Relaxed structures: Sr2NiZn3Ga4

In Sr2NiZn3Ga4, one Ga atom in 12 (site 1 of 3) was replaced by Hg or Pb. All runs used one cell of 30 atoms, in which the atoms and the lattice relaxed.

Sr2NiZn3Ga4 (C222), relaxed in r2SCAN:
{"group": "C222", "cell": {"a": 6.086, "b": 6.093, "c": 10.543}, "sites": [["Ga", "2c", 0, 0.5, 0.5], ["Ga", "2d", 0, 0, 0.5], ["Ga", "4k", 0.25, 0.25, 0.8849], ["Ni", "2a", 0, 0, 0], ["Sr", "4k", 0.25, 0.25, 0.2427], ["Zn", "2b", 0, 0.5, 0], ["Zn", "4k", 0.25, 0.25, 0.6383]]}

Sr2NiZn3Ga4 (C222), relaxed in PBEsol:
{"group": "C222", "cell": {"a": 6.015, "b": 6.021, "c": 10.536}, "sites": [["Ga", "2c", 0, 0.5, 0.5], ["Ga", "2d", 0, 0, 0.5], ["Ga", "4k", 0.25, 0.25, 0.8828], ["Ni", "2a", 0, 0, 0], ["Sr", "4k", 0.25, 0.25, 0.2423], ["Zn", "2b", 0, 0.5, 0], ["Zn", "4k", 0.25, 0.25, 0.6396]]}

Hg substituting for Ga (site 1 of 3) in Sr2NiZn3Ga4 (C222), 1 in 12, relaxed in r2SCAN:
{"group": "C222", "cell": {"a": 6.149, "b": 18.419, "c": 10.487}, "sites": [["Ga", "2d", 0, 0, 0.5], ["Ga", "4h", 0, 0.1698, 0.5], ["Ga", "4h", 0, 0.3312, 0.5], ["Ga", "4k", 0.25, 0.25, 0.111], ["Ga", "8l", 0.2497, 0.0827, 0.8856], ["Hg", "2c", 0, 0.5, 0.5], ["Ni", "2a", 0, 0, 0], ["Ni", "4g", 0, 0.3345, 0], ["Sr", "4k", 0.25, 0.25, 0.7599], ["Sr", "8l", 0.2484, 0.4164, 0.2425], ["Zn", "2b", 0, 0.5, 0], ["Zn", "4g", 0, 0.1652, 0], ["Zn", "4k", 0.25, 0.25, 0.3591], ["Zn", "8l", 0.2389, 0.0875, 0.6394]]}

Hg substituting for Ga (site 1 of 3) in Sr2NiZn3Ga4 (C222), 1 in 12, relaxed in PBEsol:
{"group": "C222", "cell": {"a": 6.084, "b": 18.226, "c": 10.45}, "sites": [["Ga", "2d", 0, 0, 0.5], ["Ga", "4h", 0, 0.1694, 0.5], ["Ga", "4h", 0, 0.3317, 0.5], ["Ga", "4k", 0.25, 0.25, 0.113], ["Ga", "8l", 0.2497, 0.0828, 0.8844], ["Hg", "2c", 0, 0.5, 0.5], ["Ni", "2a", 0, 0, 0], ["Ni", "4g", 0, 0.3343, 0], ["Sr", "4k", 0.25, 0.25, 0.7604], ["Sr", "8l", 0.2483, 0.4164, 0.2417], ["Zn", "2b", 0, 0.5, 0], ["Zn", "4g", 0, 0.1655, 0], ["Zn", "4k", 0.25, 0.25, 0.3584], ["Zn", "8l", 0.2393, 0.0872, 0.6409]]}

Pb substituting for Ga (site 1 of 3) in Sr2NiZn3Ga4 (C222), 1 in 12, relaxed in r2SCAN:
{"group": "C222", "cell": {"a": 6.143, "b": 18.446, "c": 10.589}, "sites": [["Ga", "2d", 0, 0, 0.5], ["Ga", "4h", 0, 0.1692, 0.5], ["Ga", "4h", 0, 0.329, 0.5], ["Ga", "4k", 0.25, 0.25, 0.1142], ["Ga", "8l", 0.2495, 0.0837, 0.888], ["Ni", "2a", 0, 0, 0], ["Ni", "4g", 0, 0.3324, 0], ["Pb", "2c", 0, 0.5, 0.5], ["Sr", "4k", 0.25, 0.25, 0.761], ["Sr", "8l", 0.2475, 0.4163, 0.238], ["Zn", "2b", 0, 0.5, 0], ["Zn", "4g", 0, 0.1677, 0], ["Zn", "4k", 0.25, 0.25, 0.358], ["Zn", "8l", 0.2329, 0.0893, 0.6451]]}

Pb substituting for Ga (site 1 of 3) in Sr2NiZn3Ga4 (C222), 1 in 12, relaxed in PBEsol:
{"group": "C222", "cell": {"a": 6.073, "b": 18.235, "c": 10.58}, "sites": [["Ga", "2d", 0, 0, 0.5], ["Ga", "4h", 0, 0.1687, 0.5], ["Ga", "4h", 0, 0.3293, 0.5], ["Ga", "4k", 0.25, 0.25, 0.1166], ["Ga", "8l", 0.2495, 0.0839, 0.887], ["Ni", "2a", 0, 0, 0], ["Ni", "4g", 0, 0.3319, 0], ["Pb", "2c", 0, 0.5, 0.5], ["Sr", "4k", 0.25, 0.25, 0.7612], ["Sr", "8l", 0.2472, 0.4163, 0.2371], ["Zn", "2b", 0, 0.5, 0], ["Zn", "4g", 0, 0.1683, 0], ["Zn", "4k", 0.25, 0.25, 0.3573], ["Zn", "8l", 0.2328, 0.0891, 0.6467]]}
